Relaxed structures: MgCo6Ge6

In MgCo6Ge6, every Mg atom was replaced by Ti or Cd. Each began in the structure of MgCo6Ge6, and the atoms and the lattice relaxed within its symmetry.

TiCo6Ge6 (P6/mmm), relaxed in PBE:
{"group": "P6/mmm", "cell": {"a": 5.033, "c": 7.7}, "sites": [["Co", "6i", 0, 0.5, 0.2488], ["Ge", "2c", "1/3", "2/3", 0], ["Ge", "2d", "1/3", "2/3", 0.5], ["Ge", "2e", 0, 0, 0.3334], ["Ti", "1a", 0, 0, 0]]}
